Relaxed structures: PdSnSe4

In a sheet of PdSnSe4, one Pd atom in 6 was replaced by Cu or Pt. All runs used one cell of 36 atoms, in which the atoms and the in-plane lattice relaxed.

A sheet of PdSnSe4, relaxed in PBEsol:
36
Lattice="6.4442 11.2514 0 -12.8884 0 0 0 0 16.0819" pbc="T T F"
Se -10.88 0 6.534
Se -4.435 0 6.534
Se -4.435 3.75 6.534
Se 2.009 3.75 6.534
Se -4.435 7.501 6.534
Se 2.009 7.501 6.534
Se -7.37 1.875 6.66
Se -0.926 1.875 6.66
Se -7.37 5.626 6.66
Se -0.926 5.626 6.66
Se -7.37 9.376 6.66
Se -0.926 9.376 6.66
Pd -6.444 0 8.041
Pd 0 0 8.041
Sn -9.666 1.875 8.041
Sn -3.222 1.875 8.041
Pd -6.444 3.75 8.041
Pd 0 3.75 8.041
Sn -3.222 5.626 8.041
Sn 3.222 5.626 8.041
Pd -6.444 7.501 8.041
Pd 0 7.501 8.041
Sn -3.222 9.376 8.041
Sn 3.222 9.376 8.041
Se -5.518 1.875 9.421
Se 0.926 1.875 9.421
Se -5.518 5.626 9.421
Se 0.926 5.626 9.421
Se -5.518 9.376 9.421
Se 0.926 9.376 9.421
Se -8.453 0 9.548
Se -2.009 0 9.548
Se -8.453 3.75 9.548
Se -2.009 3.75 9.548
Se -8.453 7.501 9.548
Se -2.009 7.501 9.548

A sheet of PdSnSe4, relaxed in HISS:
36
Lattice="6.4202 11.2139 0 -12.8403 0 0 0 0 16.0819" pbc="T T F"
Se -10.82 0 6.558
Se -4.4 0 6.558
Se -4.4 3.738 6.558
Se 2.02 3.738 6.558
Se -4.4 7.476 6.558
Se 2.02 7.476 6.558
Se -7.361 1.869 6.668
Se -0.941 1.869 6.668
Se -7.361 5.607 6.668
Se -0.941 5.607 6.668
Se -7.361 9.345 6.668
Se -0.941 9.345 6.668
Pd -6.42 0 8.041
Pd 0 0 8.041
Sn -9.63 1.869 8.041
Sn -3.21 1.869 8.041
Pd -6.42 3.738 8.041
Pd 0 3.738 8.041
Sn -3.21 5.607 8.041
Sn 3.21 5.607 8.041
Pd -6.42 7.476 8.041
Pd 0 7.476 8.041
Sn -3.21 9.345 8.041
Sn 3.21 9.345 8.041
Se -5.479 1.869 9.414
Se 0.941 1.869 9.414
Se -5.479 5.607 9.414
Se 0.941 5.607 9.414
Se -5.479 9.345 9.414
Se 0.941 9.345 9.414
Se -8.441 0 9.524
Se -2.02 0 9.524
Se -8.441 3.738 9.524
Se -2.02 3.738 9.524
Se -8.441 7.476 9.524
Se -2.02 7.476 9.524

Cu substituting for Pd in a sheet of PdSnSe4, 1 in 6, spin-polarized, relaxed in PBEsol:
36
Lattice="6.4116 11.2186 0 -12.8232 0 0 0 0 16.0819" pbc="T T F"
Se -4.405 0 6.535
Se -4.412 3.736 6.526
Se 1.998 3.739 6.525
Se -4.413 7.48 6.525
Se 2 7.482 6.526
Se -10.931 0 6.56
Se -0.918 1.917 6.621
Se -7.329 9.301 6.621
Se -7.357 1.858 6.657
Se -7.333 5.602 6.655
Se -0.921 5.617 6.655
Se -0.945 9.36 6.657
Pd -6.412 0 8.041
Cu 0 0 8.041
Sn -3.172 1.868 8.027
Pd -6.412 3.731 8.041
Pd 0 3.737 8.041
Sn -3.206 5.609 8.041
Sn 3.206 5.609 8.041
Pd -6.412 7.482 8.041
Pd 0 7.488 8.041
Sn 3.24 9.35 8.027
Sn -9.651 1.868 8.054
Sn -3.24 9.35 8.054
Se -5.466 1.858 9.425
Se -5.49 5.602 9.427
Se 0.921 5.617 9.427
Se 0.945 9.36 9.425
Se -8.418 0 9.547
Se -1.892 0 9.522
Se 0.918 1.917 9.461
Se -5.494 9.301 9.461
Se -8.412 3.736 9.556
Se -1.998 3.739 9.557
Se -8.41 7.48 9.557
Se -2 7.482 9.556

Cu substituting for Pd in a sheet of PdSnSe4, 1 in 6, spin-polarized, relaxed in HISS:
36
Lattice="6.3955 11.2163 0 -12.791 0 0 0 0 16.0819" pbc="T T F"
Se -4.38 0 6.549
Se -4.388 3.746 6.544
Se 2.008 7.47 6.544
Se -10.855 0 6.609
Se -0.931 1.921 6.633
Se 2.019 3.734 6.561
Se -4.376 7.483 6.561
Se -7.327 9.295 6.633
Se -7.357 1.86 6.674
Se -7.333 5.598 6.665
Se -0.938 5.618 6.665
Se -0.962 9.357 6.674
Pd -6.396 0 8.041
Cu 0 0 8.041
Sn -3.177 1.877 8.006
Pd -6.396 3.734 8.041
Pd 0 3.744 8.041
Sn -3.198 5.608 8.041
Sn 3.198 5.608 8.041
Pd -6.396 7.472 8.041
Pd 0 7.482 8.041
Sn 3.218 9.339 8.006
Sn -9.614 1.877 8.076
Sn -3.218 9.339 8.076
Se -5.434 1.86 9.408
Se 0.931 1.921 9.449
Se -5.458 5.598 9.417
Se 0.938 5.618 9.417
Se -5.464 9.295 9.449
Se 0.962 9.357 9.408
Se -8.411 0 9.533
Se -1.936 0 9.473
Se -8.403 3.746 9.537
Se -2.019 3.734 9.52
Se -8.415 7.483 9.52
Se -2.008 7.47 9.537

Pt substituting for Pd in a sheet of PdSnSe4, 1 in 6, relaxed in PBEsol:
36
Lattice="6.4529 11.2536 0 -12.9057 0 0 0 0 16.0819" pbc="T T F"
Se -10.891 0 6.55
Se -4.451 0 6.524
Se 2.013 3.747 6.538
Se -4.446 3.756 6.53
Se -4.44 7.506 6.538
Se 2.007 7.498 6.53
Se -7.381 1.877 6.663
Se -0.93 1.87 6.658
Se -7.379 5.629 6.663
Se -0.926 5.625 6.663
Se -7.383 9.384 6.658
Se -0.928 9.377 6.663
Pd -6.453 0 8.041
Pt 0 0 8.041
Sn -3.237 1.879 8.03
Pd 0 3.747 8.041
Pd -6.453 3.753 8.041
Sn -3.226 5.627 8.041
Sn 3.226 5.627 8.041
Pd -6.453 7.506 8.041
Pd 0 7.501 8.041
Sn 3.216 9.375 8.03
Sn -9.669 1.879 8.052
Sn -3.216 9.375 8.052
Se -5.525 1.877 9.419
Se 0.93 1.87 9.424
Se -5.526 5.629 9.419
Se 0.926 5.625 9.419
Se -5.523 9.384 9.424
Se 0.928 9.377 9.419
Se -2.014 0 9.532
Se -2.013 3.747 9.544
Se -8.466 7.506 9.544
Se -8.454 0 9.558
Se -8.46 3.756 9.552
Se -2.007 7.498 9.552

Pt substituting for Pd in a sheet of PdSnSe4, 1 in 6, relaxed in HISS:
36
Lattice="6.4266 11.2152 0 -12.8532 0 0 0 0 16.0819" pbc="T T F"
Se -4.413 0 6.549
Se -10.832 0 6.574
Se -4.408 3.742 6.555
Se 2.024 3.736 6.562
Se -4.402 7.479 6.562
Se 2.019 7.473 6.555
Se -7.369 1.87 6.671
Se -0.943 1.861 6.667
Se -7.367 5.61 6.671
Se -0.941 5.605 6.671
Se -0.943 9.345 6.671
Se -7.37 9.354 6.667
Pd -6.427 0 8.041
Pt 0 0 8.041
Sn -3.221 1.871 8.031
Pd -6.427 3.74 8.041
Pd 0 3.734 8.041
Sn -3.213 5.608 8.041
Sn 3.213 5.608 8.041
Pd -6.427 7.481 8.041
Pd 0 7.475 8.041
Sn 3.205 9.344 8.031
Sn -9.632 1.871 8.051
Sn -3.205 9.344 8.051
Se -5.484 1.87 9.411
Se 0.943 1.861 9.415
Se -5.486 5.61 9.411
Se 0.941 5.605 9.411
Se 0.943 9.345 9.411
Se -5.484 9.354 9.415
Se -8.44 0 9.533
Se -2.022 0 9.508
Se -8.446 3.742 9.527
Se -2.024 3.736 9.52
Se -8.451 7.479 9.52
Se -2.019 7.473 9.527
